Relaxed structures: Ca2Nb2O7

In Ca2Nb2O7, one Nb atom in 8 was replaced by Si, Er or Lu. All runs used one cell of 44 atoms, in which the atoms and the lattice relaxed.

Ca2Nb2O7 (Fd-3m), relaxed in PBEsol:
{"group": "Fd-3m", "origin": 2, "cell": {"a": 10.401}, "sites": [["Ca", "16d", 0, 0, 0.5], ["Nb", "16c", 0, 0, 0], ["O", "8b", 0.125, 0.125, 0.625], ["O", "48f", 0.0678, 0.375, 0.375]]}

Si substituting for Nb in Ca2Nb2O7 (Fd-3m), 1 in 8, spin-polarized, relaxed in PBEsol:
{"group": "P2/m", "cell": {"a": 7.231, "b": 7.321, "c": 10.288, "beta": 91.1}, "sites": [["Ca", "1a", 0, 0, 0], ["Ca", "1d", 0.5, 0, 0], ["Ca", "1f", 0, 0.5, 0.5], ["Ca", "1h", 0.5, 0.5, 0.5], ["Ca", "4o", 0.2483, 0.2461, 0.7452], ["Nb", "1b", 0, 0.5, 0], ["Nb", "1c", 0, 0, 0.5], ["Nb", "1e", 0.5, 0.5, 0], ["Nb", "4o", 0.2588, 0.2461, 0.2566], ["O", "2m", 0.2489, 0, 0.8735], ["O", "2m", 0.2518, 0, 0.1788], ["O", "2m", 0.2628, 0, 0.5578], ["O", "2n", 0.2497, 0.5, 0.928], ["O", "2n", 0.2535, 0.5, 0.6255], ["O", "2n", 0.263, 0.5, 0.3244], ["O", "4o", 0.0488, 0.1964, 0.3727], ["O", "4o", 0.0602, 0.3057, 0.1257], ["O", "4o", 0.4429, 0.1746, 0.384], ["O", "4o", 0.4487, 0.3057, 0.1281], ["Si", "1g", 0.5, 0, 0.5]]}

Er substituting for Nb in Ca2Nb2O7 (Fd-3m), 1 in 8, spin-polarized, relaxed in PBEsol:
{"group": "P2/m", "cell": {"a": 7.372, "b": 7.387, "c": 10.444, "beta": 90.18}, "sites": [["Ca", "1a", 0, 0, 0], ["Ca", "1d", 0.5, 0, 0], ["Ca", "1f", 0, 0.5, 0.5], ["Ca", "1h", 0.5, 0.5, 0.5], ["Ca", "4o", 0.2497, 0.2483, 0.749], ["Er", "1g", 0.5, 0, 0.5], ["Nb", "1b", 0, 0.5, 0], ["Nb", "1c", 0, 0, 0.5], ["Nb", "1e", 0.5, 0.5, 0], ["Nb", "4o", 0.2534, 0.2503, 0.251], ["O", "2m", 0.2374, 0, 0.5839], ["O", "2m", 0.2496, 0, 0.1829], ["O", "2m", 0.2499, 0, 0.8773], ["O", "2n", 0.2388, 0.5, 0.3151], ["O", "2n", 0.2439, 0.5, 0.6236], ["O", "2n", 0.2499, 0.5, 0.9301], ["O", "4o", 0.0574, 0.3065, 0.124], ["O", "4o", 0.0648, 0.1932, 0.3772], ["O", "4o", 0.4414, 0.3057, 0.1215], ["O", "4o", 0.4542, 0.2165, 0.3677]]}

Lu substituting for Nb in Ca2Nb2O7 (Fd-3m), 1 in 8, spin-polarized, relaxed in PBEsol:
{"group": "P2/m", "cell": {"a": 7.364, "b": 7.39, "c": 10.446, "beta": 90.35}, "sites": [["Ca", "1a", 0, 0, 0], ["Ca", "1d", 0.5, 0, 0], ["Ca", "1f", 0, 0.5, 0.5], ["Ca", "1h", 0.5, 0.5, 0.5], ["Ca", "4o", 0.2477, 0.2476, 0.7486], ["Lu", "1g", 0.5, 0, 0.5], ["Nb", "1b", 0, 0.5, 0], ["Nb", "1c", 0, 0, 0.5], ["Nb", "1e", 0.5, 0.5, 0], ["Nb", "4o", 0.2557, 0.2501, 0.2522], ["O", "2m", 0.2354, 0, 0.5858], ["O", "2m", 0.2495, 0, 0.1828], ["O", "2m", 0.2527, 0, 0.8778], ["O", "2n", 0.2361, 0.5, 0.3152], ["O", "2n", 0.2422, 0.5, 0.6228], ["O", "2n", 0.2498, 0.5, 0.9285], ["O", "4o", 0.0568, 0.3057, 0.1237], ["O", "4o", 0.0658, 0.1943, 0.3776], ["O", "4o", 0.4411, 0.3051, 0.1206], ["O", "4o", 0.4561, 0.2198, 0.3669]]}
